Relaxed structures: Sc2AlN3

Hydrostatic pressure was applied to Sc2AlN3. The atoms and the lattice relaxed at each pressure.

Sc2AlN3 (Immm), relaxed in BEEF-vdW (VASP):
{"group": "Immm", "cell": {"a": 3.085, "b": 4.468, "c": 9.24}, "sites": [["Al", "2a", 0, 0, 0], ["N", "2d", 0, 0.5, 0], ["N", "4j", 0, 0.5, 0.3449], ["Sc", "4i", 0, 0, 0.3338]]}

Sc2AlN3 (Immm), at 2 GPa, relaxed in PBEsol (Quantum ESPRESSO):
{"group": "Immm", "cell": {"a": 3.05, "b": 4.398, "c": 9.121}, "sites": [["Al", "2a", 0, 0, 0], ["N", "2d", 0, 0.5, 0], ["N", "4j", 0, 0.5, 0.3438], ["Sc", "4i", 0, 0, 0.3335]]}

Sc2AlN3 (Immm), at 2 GPa, relaxed in BEEF-vdW (VASP):
{"group": "Immm", "cell": {"a": 3.076, "b": 4.452, "c": 9.213}, "sites": [["Al", "2a", 0, 0, 0], ["N", "2d", 0, 0.5, 0], ["N", "4j", 0, 0.5, 0.3449], ["Sc", "4i", 0, 0, 0.3337]]}

Sc2AlN3 (Immm), at 2 GPa, relaxed in r2SCAN (VASP):
{"group": "Immm", "cell": {"a": 3.063, "b": 4.431, "c": 9.183}, "sites": [["Al", "2a", 0, 0, 0], ["N", "2d", 0, 0.5, 0], ["N", "4j", 0, 0.5, 0.3455], ["Sc", "4i", 0, 0, 0.3337]]}

Sc2AlN3 (Immm), at 4 GPa, relaxed in PBEsol (Quantum ESPRESSO):
{"group": "Immm", "cell": {"a": 3.042, "b": 4.384, "c": 9.096}, "sites": [["Al", "2a", 0, 0, 0], ["N", "2d", 0, 0.5, 0], ["N", "4j", 0, 0.5, 0.3439], ["Sc", "4i", 0, 0, 0.3334]]}

Sc2AlN3 (Immm), at 4 GPa, relaxed in BEEF-vdW (VASP):
{"group": "Immm", "cell": {"a": 3.067, "b": 4.436, "c": 9.187}, "sites": [["Al", "2a", 0, 0, 0], ["N", "2d", 0, 0.5, 0], ["N", "4j", 0, 0.5, 0.345], ["Sc", "4i", 0, 0, 0.3336]]}

Sc2AlN3 (Immm), at 4 GPa, relaxed in r2SCAN (VASP):
{"group": "Immm", "cell": {"a": 3.055, "b": 4.417, "c": 9.159}, "sites": [["Al", "2a", 0, 0, 0], ["N", "2d", 0, 0.5, 0], ["N", "4j", 0, 0.5, 0.3455], ["Sc", "4i", 0, 0, 0.3337]]}

Sc2AlN3 (Immm), at 6 GPa, relaxed in PBEsol (Quantum ESPRESSO):
{"group": "Immm", "cell": {"a": 3.034, "b": 4.371, "c": 9.072}, "sites": [["Al", "2a", 0, 0, 0], ["N", "2d", 0, 0.5, 0], ["N", "4j", 0, 0.5, 0.3439], ["Sc", "4i", 0, 0, 0.3333]]}

Sc2AlN3 (Immm), at 6 GPa, relaxed in BEEF-vdW (VASP):
{"group": "Immm", "cell": {"a": 3.059, "b": 4.422, "c": 9.162}, "sites": [["Al", "2a", 0, 0, 0], ["N", "2d", 0, 0.5, 0], ["N", "4j", 0, 0.5, 0.345], ["Sc", "4i", 0, 0, 0.3335]]}

Sc2AlN3 (Immm), at 6 GPa, relaxed in r2SCAN (VASP):
{"group": "Immm", "cell": {"a": 3.047, "b": 4.403, "c": 9.135}, "sites": [["Al", "2a", 0, 0, 0], ["N", "2d", 0, 0.5, 0], ["N", "4j", 0, 0.5, 0.3456], ["Sc", "4i", 0, 0, 0.3336]]}
